Relaxed structures: V2IrCoSi2

One point defect at a time was put into V2IrCoSi2: V vacancy (site 1 of 8); V vacancy (site 4 of 8). The perfect cell has 48 atoms. Its lattice was held, and the atoms relaxed.

V2IrCoSi2 (Pm), relaxed in r2SCAN:
{"group": "Pm", "cell": {"a": 6.819, "b": 3.919, "c": 13.027, "beta": 99.68}, "sites": [["Co", "1a", 0.1865, 0, 0.5661], ["Co", "1a", 0.689, 0, 0.0616], ["Co", "1a", 0.9426, 0, 0.8176], ["Co", "1b", 0.1868, 0.5, 0.0599], ["Ir", "1a", 0.4336, 0, 0.3092], ["Ir", "1b", 0.4393, 0.5, 0.8159], ["Ir", "1b", 0.6888, 0.5, 0.5676], ["Ir", "1b", 0.9368, 0.5, 0.3108], ["Si", "1a", 0.1247, 0, 0.3821], ["Si", "1a", 0.3712, 0, 0.1168], ["Si", "1a", 0.6375, 0, 0.8805], ["Si", "1a", 0.8843, 0, 0.6319], ["Si", "1b", 0.1217, 0.5, 0.8794], ["Si", "1b", 0.3663, 0.5, 0.6263], ["Si", "1b", 0.6248, 0.5, 0.3776], ["Si", "1b", 0.8745, 0.5, 0.1175], ["V", "1a", 0.0009, 0, 0.9999], ["V", "1a", 0.2378, 0, 0.7489], ["V", "1a", 0.4865, 0, 0.503], ["V", "1a", 0.7457, 0, 0.2401], ["V", "1b", 0.012, 0.5, 0.506], ["V", "1b", 0.2453, 0.5, 0.2395], ["V", "1b", 0.5045, 0.5, 0.0066], ["V", "1b", 0.7674, 0.5, 0.759]]}

V2IrCoSi2 (Pm), relaxed in PBEsol:
{"group": "Pm", "cell": {"a": 6.794, "b": 3.902, "c": 12.979, "beta": 99.63}, "sites": [["Co", "1a", 0.1862, 0, 0.5661], ["Co", "1a", 0.6891, 0, 0.0617], ["Co", "1a", 0.9429, 0, 0.8176], ["Co", "1b", 0.1869, 0.5, 0.0598], ["Ir", "1a", 0.4333, 0, 0.309], ["Ir", "1b", 0.4395, 0.5, 0.8159], ["Ir", "1b", 0.6886, 0.5, 0.5677], ["Ir", "1b", 0.9367, 0.5, 0.3106], ["Si", "1a", 0.1248, 0, 0.3826], ["Si", "1a", 0.3713, 0, 0.1165], ["Si", "1a", 0.6385, 0, 0.8807], ["Si", "1a", 0.885, 0, 0.6323], ["Si", "1b", 0.1212, 0.5, 0.8793], ["Si", "1b", 0.3653, 0.5, 0.626], ["Si", "1b", 0.6246, 0.5, 0.3777], ["Si", "1b", 0.8744, 0.5, 0.1171], ["V", "1a", 0.0012, 0, 0], ["V", "1a", 0.2383, 0, 0.7491], ["V", "1a", 0.4865, 0, 0.503], ["V", "1a", 0.7456, 0, 0.24], ["V", "1b", 0.0115, 0.5, 0.5059], ["V", "1b", 0.245, 0.5, 0.2393], ["V", "1b", 0.5045, 0.5, 0.0066], ["V", "1b", 0.7674, 0.5, 0.759]]}

V2IrCoSi2 (Pm), relaxed in r2SCAN+rVV10:
{"group": "Pm", "cell": {"a": 6.805, "b": 3.91, "c": 13.001, "beta": 99.67}, "sites": [["Co", "1a", 0.1864, 0, 0.5661], ["Co", "1a", 0.689, 0, 0.0616], ["Co", "1a", 0.9427, 0, 0.8176], ["Co", "1b", 0.1868, 0.5, 0.0598], ["Ir", "1a", 0.4335, 0, 0.3092], ["Ir", "1b", 0.4393, 0.5, 0.8159], ["Ir", "1b", 0.6888, 0.5, 0.5676], ["Ir", "1b", 0.9368, 0.5, 0.3108], ["Si", "1a", 0.1247, 0, 0.3822], ["Si", "1a", 0.3712, 0, 0.1167], ["Si", "1a", 0.6377, 0, 0.8805], ["Si", "1a", 0.8844, 0, 0.6319], ["Si", "1b", 0.1216, 0.5, 0.8794], ["Si", "1b", 0.3662, 0.5, 0.6263], ["Si", "1b", 0.6248, 0.5, 0.3776], ["Si", "1b", 0.8745, 0.5, 0.1174], ["V", "1a", 0.0009, 0, 0.9999], ["V", "1a", 0.2379, 0, 0.749], ["V", "1a", 0.4864, 0, 0.503], ["V", "1a", 0.7456, 0, 0.24], ["V", "1b", 0.0121, 0.5, 0.506], ["V", "1b", 0.2452, 0.5, 0.2394], ["V", "1b", 0.5045, 0.5, 0.0067], ["V", "1b", 0.7674, 0.5, 0.759]]}

A neutral V vacancy (site 1 of 8) in V2IrCoSi2 (Pm), 48-atom cell, spin-polarized, relaxed in r2SCAN:
47
Lattice="0 -7.8377 0 6.8189 -3.9188 -0.0003 -2.189 3.9188 12.8417" pbc="T T T"
V 0.03 -3.919 0.027
Si 2.215 -3.919 1.55
Si 5.696 -9.738 1.578
Si 2.245 -7.838 1.555
Si 5.696 -5.938 1.578
Co -0.032 0 2.255
Ir 3.41 -5.869 2.38
Co 0.007 -3.919 2.358
Ir 3.41 -1.969 2.38
V 1.05 -5.877 3.062
V 1.05 -1.961 3.062
V 4.637 -7.838 3.244
V 4.635 -3.919 3.197
Si -0.018 -3.919 4.728
Si -0.013 0 4.686
Si 3.504 -5.877 4.807
Si 3.504 -1.96 4.807
Ir 1.171 -5.884 5.537
Ir 1.171 -1.954 5.537
Co 4.598 -7.838 5.571
Co 4.605 -3.919 5.559
V 5.658 -5.878 6.333
V 5.658 -1.96 6.333
V 2.414 -7.838 6.371
V 2.412 -3.919 6.391
Si 4.621 -7.838 7.92
Si 4.615 -3.919 7.933
Si 1.204 -5.87 7.988
Si 1.204 -1.968 7.988
Ir -1.074 -1.962 8.836
Ir -1.074 1.962 8.836
Ir 2.358 -3.919 8.907
Ir 2.358 0 8.855
V 0.074 0 9.745
V 3.496 -5.897 9.78
V 0.059 -3.919 9.772
V 3.496 -1.941 9.78
Si -1.063 -1.938 11.317
Si 2.325 0 11.323
Si -1.063 1.938 11.317
Si 2.369 -3.919 11.375
Co 3.495 -5.894 12.096
Co 0.068 -3.919 12.061
Co 3.495 -1.944 12.096
Co 0.067 0 12.061
V 1.182 -1.938 12.778
V 1.182 1.938 12.778

A neutral V vacancy (site 1 of 8) in V2IrCoSi2 (Pm), 48-atom cell, spin-polarized, relaxed in PBEsol:
47
Lattice="0 -7.8045 0 6.7944 -3.9023 0.0022 -2.1764 3.9023 12.7956" pbc="T T T"
V 0.028 -3.902 0.024
Si 2.236 -7.805 1.543
Si 2.199 -3.902 1.543
Si 5.677 -9.694 1.574
Si 5.677 -5.916 1.574
Co -0.033 0 2.229
Co 0.006 -3.902 2.349
Ir 3.396 -5.844 2.375
Ir 3.396 -1.961 2.375
V 1.045 -5.855 3.049
V 1.045 -1.95 3.049
V 4.62 -7.805 3.234
V 4.62 -3.902 3.185
Si -0.019 -3.902 4.705
Si -0.013 0 4.656
Si 3.501 -5.853 4.796
Si 3.501 -1.952 4.796
Ir 1.171 -5.859 5.515
Co 4.594 -3.902 5.539
Ir 1.171 -1.945 5.515
Co 4.587 -7.805 5.554
V 2.408 -7.805 6.349
V 5.645 -5.852 6.314
V 5.645 -1.952 6.314
V 2.405 -3.902 6.371
Si 4.607 -7.805 7.887
Si 4.601 -3.902 7.899
Si 1.205 -5.844 7.958
Si 1.205 -1.96 7.958
Ir -1.068 -1.954 8.807
Ir 2.354 0 8.827
Ir -1.068 1.954 8.807
Ir 2.354 -3.902 8.884
V 0.063 -3.902 9.74
V 0.078 0 9.712
V 3.487 -5.871 9.754
V 3.487 -1.934 9.754
Si 2.361 -3.902 11.348
Si -1.057 -1.936 11.283
Si 2.322 0 11.29
Si -1.057 1.936 11.283
Co 0.08 -3.902 12.018
Co 0.069 0 12.018
Co 3.481 -5.866 12.058
Co 3.481 -1.938 12.058
V 1.182 -1.925 12.734
V 1.182 1.925 12.734

A neutral V vacancy (site 4 of 8) in V2IrCoSi2 (Pm), 48-atom cell, spin-polarized, relaxed in r2SCAN:
47
Lattice="0 -7.8377 0 6.8189 -3.9188 -0.0003 -2.189 3.9188 12.8417" pbc="T T T"
V 6.814 -3.919 0.009
Si 5.724 -9.792 1.545
Si 2.213 -7.838 1.533
Si 5.724 -5.883 1.545
Si 2.214 -3.919 1.502
Co -0.007 -3.919 2.343
Co -0.009 0 2.337
Ir 3.421 -5.877 2.361
Ir 3.421 -1.96 2.361
V 1.059 -5.874 3.076
V 1.059 -1.964 3.076
V 4.647 -7.838 3.226
V 4.647 -3.919 3.206
Si -0.026 -3.919 4.732
Si -0.013 0 4.701
Si 3.509 -5.885 4.803
Si 3.509 -1.953 4.803
Ir 1.175 -5.882 5.535
Ir 1.175 -1.956 5.535
Co 4.606 -3.919 5.558
Co 4.597 -7.838 5.654
V 5.669 -5.85 6.342
V 5.669 -1.987 6.342
V 2.387 -7.838 6.382
V 2.41 -3.919 6.372
Si 4.575 -3.919 7.911
Si 4.621 -7.838 8.036
Si 1.211 -5.851 7.968
Si 1.211 -1.987 7.968
Ir 2.346 -3.919 8.897
Ir -1.059 -1.916 8.853
Ir 2.309 0 8.873
Ir -1.059 1.916 8.853
V 3.47 -5.861 9.803
V 0.086 -3.919 9.79
V 3.47 -1.977 9.803
Si -1.085 -1.976 11.334
Si 2.38 0 11.347
Si -1.085 1.976 11.334
Si 2.352 -3.919 11.369
Co 0.068 0 12.011
Co 3.485 -5.872 12.072
Co 0.072 -3.919 12.05
Co 3.485 -1.965 12.072
V 1.196 -1.947 12.734
V 1.196 1.947 12.734
V -2.18 0 12.817

A neutral V vacancy (site 4 of 8) in V2IrCoSi2 (Pm), 48-atom cell, spin-polarized, relaxed in PBEsol:
47
Lattice="0 -7.8045 0 6.7944 -3.9023 0.0022 -2.1764 3.9023 12.7956" pbc="T T T"
V 6.787 -3.902 0.013
Si 5.707 -9.751 1.544
Si 2.198 -7.805 1.526
Si 5.707 -5.858 1.544
Si 2.203 -3.902 1.476
Ir 3.407 -5.851 2.35
Co -0.005 -3.902 2.327
Ir 3.407 -1.954 2.35
Co -0.01 0 2.328
V 1.057 -5.848 3.064
V 1.057 -1.957 3.064
V 4.629 -7.805 3.217
V 4.627 -3.902 3.193
Si -0.029 -3.902 4.709
Si -0.015 0 4.678
Si 3.508 -5.863 4.79
Si 3.508 -1.942 4.79
Ir 1.174 -5.857 5.512
Co 4.595 -3.902 5.537
Ir 1.174 -1.947 5.512
Co 4.585 -7.805 5.643
V 5.656 -5.825 6.328
V 2.405 -3.902 6.346
V 5.656 -1.979 6.328
V 2.381 -7.805 6.366
Si 1.211 -5.825 7.935
Si 4.561 -3.902 7.873
Si 1.211 -1.98 7.935
Si 4.607 -7.805 8.014
Ir -1.047 -1.899 8.833
Ir -1.047 1.899 8.833
Ir 2.344 -3.902 8.867
Ir 2.292 0 8.856
V 3.462 -5.837 9.772
V 0.09 -3.902 9.757
V 3.462 -1.967 9.772
Si 2.346 -3.902 11.332
Si -1.079 -1.971 11.304
Si 2.376 0 11.318
Si -1.079 1.971 11.304
Co 3.475 -5.846 12.033
Co 0.076 -3.902 12.008
Co 3.475 -1.958 12.033
Co 0.07 0 11.953
V 1.198 -1.941 12.687
V 1.198 1.941 12.687
V 4.619 -3.902 12.768

A neutral V vacancy (site 4 of 8) in V2IrCoSi2 (Pm), 48-atom cell, spin-polarized, relaxed in r2SCAN+rVV10:
47
Lattice="0 -7.8209 0 6.8053 -3.9104 0.0002 -2.1837 3.9104 12.8163" pbc="T T T"
V 6.8 -3.91 0.008
Si 5.713 -9.771 1.542
Si 2.207 -7.821 1.53
Si 5.713 -5.871 1.542
Si 2.209 -3.91 1.497
Co -0.007 -3.91 2.338
Co -0.01 0 2.332
Ir 3.414 -5.865 2.357
Ir 3.414 -1.956 2.357
V 1.056 -5.861 3.07
V 1.056 -1.96 3.07
V 4.639 -7.821 3.221
V 4.638 -3.91 3.2
Si -0.026 -3.91 4.723
Si -0.013 0 4.69
Si 3.504 -5.873 4.795
Si 3.504 -1.948 4.795
Ir 1.173 -5.869 5.524
Co 4.598 -3.91 5.546
Ir 1.173 -1.952 5.524
Co 4.589 -7.821 5.645
V 5.659 -5.838 6.33
V 5.659 -1.983 6.33
V 2.383 -7.821 6.372
V 2.407 -3.91 6.359
Si 4.567 -3.91 7.894
Si 4.612 -7.821 8.022
Si 1.209 -5.838 7.953
Si 1.209 -1.983 7.953
Ir -1.054 -1.908 8.837
Ir -1.054 1.908 8.837
Ir 2.343 -3.91 8.881
Ir 2.298 0 8.859
V 3.464 -5.85 9.784
V 0.087 -3.91 9.771
V 3.464 -1.971 9.784
Si 2.349 -3.91 11.348
Si -1.081 -1.97 11.312
Si 2.374 0 11.326
Si -1.081 1.97 11.312
Co 3.479 -5.86 12.049
Co 0.073 -3.91 12.026
Co 3.479 -1.961 12.049
Co 0.069 0 11.984
V 1.195 -1.943 12.708
V 1.195 1.943 12.708
V -2.175 0 12.791
